Relaxed structures: CuF3

In CuF3, every Cu atom was replaced by Ag or Au. Each began in the structure of CuF3, and the atoms and the lattice relaxed within its symmetry.

AgF3 (C2/m), relaxed in r2SCAN+D3(BJ) (VASP):
{"group": "C2/m", "cell": {"a": 5.852, "b": 10.011, "c": 4.362, "beta": 116.32}, "sites": [["Ag", "4g", 0, 0.1666, 0], ["F", "4i", 0.2108, 0, 0.2466], ["F", "8j", 0.237, 0.1832, 0.7585]]}

AgF3 (C2/m), relaxed in rev-vdW-DF2 (VASP):
{"group": "C2/m", "cell": {"a": 5.855, "b": 10.078, "c": 4.472, "beta": 115.61}, "sites": [["Ag", "4g", 0, 0.1663, 0], ["F", "4i", 0.2106, 0, 0.2462], ["F", "8j", 0.238, 0.183, 0.761]]}

AuF3 (C2/m), relaxed in r2SCAN+D3(BJ) (VASP):
{"group": "C2/m", "cell": {"a": 7.452, "b": 8.786, "c": 5.003, "beta": 132.16}, "sites": [["Au", "4g", 0, 0.175, 0], ["F", "4i", 0.2389, 0, 0.239], ["F", "8j", 0.2427, 0.3296, 0.2427]]}

AuF3 (started in C2/m), relaxed in rev-vdW-DF2 (VASP) (doubtful: it relaxed to a cell whose proportions differ from the given one's by over 8%):
{"group": "Immm", "cell": {"a": 5.135, "b": 5.566, "c": 8.822}, "sites": [["Au", "4i", 0, 0, 0.1754], ["F", "4g", 0, 0.2394, 0], ["F", "8l", 0, 0.2423, 0.3305]]}

AuF3 (C2/m), held on the lattice of CuF3, relaxed in r2SCAN+D3(BJ) (VASP):
{"group": "C2/m", "cell": {"a": 5.007, "b": 8.661, "c": 4.69, "beta": 110.48}, "sites": [["Au", "4g", 0, 0.1541, 0], ["F", "4i", 0.1778, 0.5, 0.6931], ["F", "8j", 0.2229, 0.1516, 0.7342]]}

AuF3 (C2/m), held on the lattice of CuF3, relaxed in rev-vdW-DF2 (VASP):
{"group": "C2/m", "cell": {"a": 5.082, "b": 8.788, "c": 4.748, "beta": 110.37}, "sites": [["Au", "4g", 0, 0.1535, 0], ["F", "4i", 0.1793, 0.5, 0.6908], ["F", "8j", 0.2245, 0.1527, 0.7376]]}
